Computed properties of BaRuP (P4/nmm)

The starting structure is a calculated one, made by putting other elements into a structure from the Materials Project or the Crystallography Open Database and relaxing it with the learned potential PET-OMat.

Method
r2SCAN: meta-GGA DFT (our DFT code), gave the structure
HSE06: hybrid DFT (our DFT code), at the r2SCAN geometry
PBEsol: plane-wave DFT (our DFT code), relaxed for itself
HSEsol+SOC: hybrid DFT (our DFT code), at the r2SCAN geometry

Computing times, on virtual CPUs of a shared Intel Xeon server
Method | k-points | One run
r2SCAN (our DFT code) | 9×9×4 | 51 s on 1 CPU
r2SCAN (VASP) | 9×9×4 | not given
PBEsol (our DFT code) | 9×9×4 | 59 s on 1 CPU
r2SCAN+rVV10 (VASP) | 9×9×4 | not given
HSE06 (our DFT code) | 9×9×4 | 92 s on 6 CPUs
HSEsol+SOC (our DFT code) | 9×9×4 | 6 min on 16 CPUs
PBEsol+DMFT (w2dynamics) | 8×8×4 | not given
One run is the wall time to compute the 6-atom cell from scratch, at fixed geometry with those k-points, plus any analysis of its bands, orbitals and charges, which differs between methods. DMFT's k-points and times are for primitive cells, which can have fewer atoms, and one run covers its bands and all the iterations of its loop.

The formation energy's elemental references include orthorhombic P. HSE06 tends to make a metal's bands too wide and its moments too large, so a GGA is often nearer to measurement. HSEsol+SOC tends to make a metal's bands too wide and its moments too large, so a GGA is often nearer to measurement. HSEsol is HSE06's screened hybrid on PBEsol in place of PBE. The density of states is a broadened average over interpolated bands, and can be 20% or more from the value at the Fermi level itself.

Structure
{"space_group": "P4/nmm (No. 129, origin choice 1)", "abc_angstrom": [4.056, 4.056, 10.007], "angles": [90, 90, 90], "sites": [["P", "2c", 0, 0.5, 0.1149], ["Ru", "2a", 0, 0, 0], ["Ba", "2c", 0.5, 0, 0.2842]]}

Properties
Property | Method and value
Formation energy (eV/atom) | r2SCAN gives −0.987, PBEsol gives −0.910
Volume per atom (Å³) | r2SCAN gives 27.44, PBEsol gives 26.19
Bulk modulus (GPa) | PBEsol gives 37
Density of states at E_F (states/eV per atom) | r2SCAN gives 0.57, HSE06 gives 0.45, PBEsol gives 0.67, HSEsol+SOC gives 0.45
Shear modulus (GPa) | PBEsol gives 22
Highest phonon at Γ (cm⁻¹) | PBEsol gives 370

It has no band gap in r2SCAN. It has none in HSE06 or HSEsol+SOC either. Dynamical mean-field theory (PBEsol+DMFT in w2dynamics; U = 4.7 eV and J = 0.62 eV on Ru d; a static U of 2 eV on P p) describes the paramagnet at 600 K. Such results depend on U and J, and some true Mott insulators stay metals. The paramagnet is a Fermi liquid. It has a mass enhancement of 1.0 and no large unscreened d moment.

Stability
At 0 K, PBEsol finds no imaginary vibration at the zone centre.